Relaxed structures: Bi2InSbTe6

In Bi2InSbTe6, a fraction x of the In atoms was replaced by Ga. Every composition used one cell of 20 atoms with 2 of these sites, and the atoms and the lattice relaxed.

Bi2GaSbTe6 (Cm), relaxed in PBE+D3(BJ) (VASP):
{"group": "Cm", "cell": {"a": 7.479, "b": 4.318, "c": 20.233, "beta": 90.01}, "sites": [["Bi", "2a", 0.3168, 0.5, 0.5964], ["Bi", "2a", 0.3183, 0.5, 0.9001], ["Ga", "2a", 0.1481, 0, 0.1239], ["Sb", "2a", 0.1498, 0, 0.3987], ["Te", "2a", 0.1501, 0, 0.6838], ["Te", "2a", 0.1514, 0, 0.9963], ["Te", "2a", 0.3163, 0.5, 0.3154], ["Te", "2a", 0.4817, 0, 0.1805], ["Te", "2a", 0.4831, 0, 0.4933], ["Te", "2a", 0.4844, 0, 0.8116]]}
